Relaxed structures: YMoN3

Films of YMoN3 with (100) faces were cut to different thicknesses. Each has the bulk's composition, and bare surfaces. Indices refer to the conventional cell of the ordered crystal (Ama2). The in-plane lattice was held at the bulk's, and all atoms relaxed.

The (100) surface of YMoN3 (Ama2), 3.7 Å film, relaxed in HSE06:
10
Lattice="5.3926 0 0 -2.6963 7.1909 0 0 0 14.8589" pbc="T T F"
N -0.154 6.547 6.277
N 1.191 2.432 6.604
N 3.849 2.446 6.589
Y 2.513 4.314 6.611
Mo 2.528 1.267 6.855
Mo -0.168 5.924 8.003
Y -0.184 2.877 8.248
N 1.153 4.745 8.27
N -1.505 4.759 8.255
N 2.542 0.644 8.582

The (100) surface of YMoN3 (Ama2), 3.7 Å film, relaxed in PBEsol:
10
Lattice="5.3735 0 0 -2.6868 7.1807 0 0 0 14.8589" pbc="T T F"
N -0.151 6.54 6.271
N 1.175 2.445 6.596
N 3.846 2.46 6.58
Y 2.502 4.309 6.611
Mo 2.52 1.265 6.848
Mo -0.167 5.916 8.011
Y -0.185 2.871 8.248
N -1.512 4.735 8.262
N 1.159 4.721 8.279
N 2.535 0.641 8.588

The (100) surface of YMoN3 (Ama2), 3.7 Å film, relaxed in r2SCAN:
10
Lattice="5.4048 0 0 -2.7024 7.2263 0 0 0 14.8589" pbc="T T F"
N -0.151 6.577 6.269
N 1.189 2.449 6.597
N 3.86 2.465 6.579
Y 2.516 4.341 6.607
Mo 2.535 1.274 6.849
Mo -0.168 5.952 8.01
Y -0.186 2.886 8.252
N -1.513 4.777 8.262
N 1.158 4.761 8.28
N 2.551 0.649 8.59

The (100) surface of YMoN3 (Ama2), 5.6 Å film, relaxed in HSE06:
15
Lattice="5.3926 0 0 -2.6963 7.1909 0 0 0 16.7177" pbc="T T F"
N 1.681 2.857 6.368
N -0.777 6.426 6.462
Mo 2.485 1.201 6.581
Y 2.585 4.892 6.625
N 4.173 1.403 6.798
N 1.896 0.95 8.359
Y 0.188 2.669 8.359
N -1.49 4.482 8.359
N 1.226 5.236 8.359
Mo -0.422 6.006 8.359
N 4.173 1.403 9.92
Mo 2.485 1.201 10.137
Y 2.585 4.892 10.093
N 1.681 2.857 10.349
N -0.777 6.426 10.256

The (100) surface of YMoN3 (Ama2), 5.6 Å film, relaxed in PBEsol:
15
Lattice="5.3735 0 0 -2.6868 7.1807 0 0 0 16.7177" pbc="T T F"
N 1.672 2.866 6.384
N -0.762 6.415 6.445
Mo 2.479 1.192 6.583
Y 2.556 4.893 6.631
N 4.187 1.391 6.839
N 1.885 0.948 8.359
Y 0.197 2.69 8.359
N -1.508 4.471 8.359
N 1.213 5.199 8.359
Mo -0.434 6.006 8.359
N 4.187 1.391 9.879
Mo 2.479 1.192 10.134
Y 2.556 4.893 10.087
N 1.672 2.866 10.334
N -0.762 6.415 10.273

The (100) surface of YMoN3 (Ama2), 5.6 Å film, relaxed in r2SCAN:
15
Lattice="5.4048 0 0 -2.7024 7.2263 0 0 0 16.7177" pbc="T T F"
N 1.694 2.878 6.362
N -0.769 6.46 6.444
Mo 2.497 1.206 6.579
Y 2.57 4.926 6.615
N 4.203 1.397 6.81
N 1.894 0.959 8.359
Y 0.179 2.686 8.359
N -1.51 4.503 8.359
N 1.219 5.248 8.359
Mo -0.432 6.035 8.359
N 4.203 1.397 9.908
Mo 2.497 1.206 10.139
Y 2.57 4.926 10.103
N -0.769 6.46 10.273
N 1.694 2.878 10.355

The (100) surface of YMoN3 (Ama2), 7.4 Å film, relaxed in HSE06:
20
Lattice="5.3926 0 0 -2.6963 7.1909 0 0 0 18.5766" pbc="T T F"
N 1.638 2.817 6.353
N -0.17 6.457 6.357
Y 2.196 4.881 6.559
Mo 2.589 1.245 6.737
N 4.252 1.565 6.882
N -1.557 4.56 8.069
Mo -0.372 5.904 8.155
Y 0.155 2.725 8.308
N 1.9 0.862 8.439
N 1.135 4.946 8.474
N 3.831 2.245 10.103
N -0.796 6.328 10.137
Y 2.851 4.466 10.269
Mo 2.324 1.286 10.422
N 1.139 2.631 10.507
N 1.555 5.626 11.694
Mo -0.108 5.946 11.84
Y -0.5 2.31 12.017
N 2.526 0.734 12.22
N -1.058 4.374 12.224

The (100) surface of YMoN3 (Ama2), 7.4 Å film, relaxed in PBEsol:
20
Lattice="5.3735 0 0 -2.6868 7.1807 0 0 0 18.5766" pbc="T T F"
N -0.182 6.45 6.344
N 1.625 2.835 6.373
Y 2.198 4.89 6.576
Mo 2.573 1.242 6.739
N 4.258 1.551 6.902
N -1.555 4.523 8.079
Mo -0.378 5.901 8.157
Y 0.16 2.738 8.314
N 1.879 0.857 8.446
N 1.144 4.947 8.489
N 3.831 2.234 10.088
N -0.808 6.323 10.131
Y 2.847 4.443 10.263
Mo 2.309 1.279 10.42
N 1.132 2.658 10.497
N 1.572 5.63 11.675
Mo -0.114 5.939 11.838
Y -0.488 2.29 12
N 2.504 0.73 12.232
N -1.062 4.346 12.204

The (100) surface of YMoN3 (Ama2), 7.4 Å film, relaxed in r2SCAN:
20
Lattice="5.4048 0 0 -2.7024 7.2263 0 0 0 18.5766" pbc="T T F"
N -0.372 6.492 6.335
N 1.668 2.847 6.358
Y 2.329 4.899 6.568
Mo 2.571 1.236 6.728
N 4.273 1.48 6.868
N -1.522 4.509 8.125
Mo -0.381 5.93 8.153
Y 0.147 2.735 8.272
N 1.897 0.871 8.446
N 1.18 5.039 8.431
N 3.882 2.187 10.145
N -0.805 6.355 10.13
Y 2.85 4.491 10.304
Mo 2.322 1.297 10.424
N 1.18 2.718 10.452
N 1.571 5.746 11.708
Mo -0.131 5.991 11.848
Y -0.373 2.327 12.009
N 2.331 0.734 12.242
N -1.034 4.379 12.219
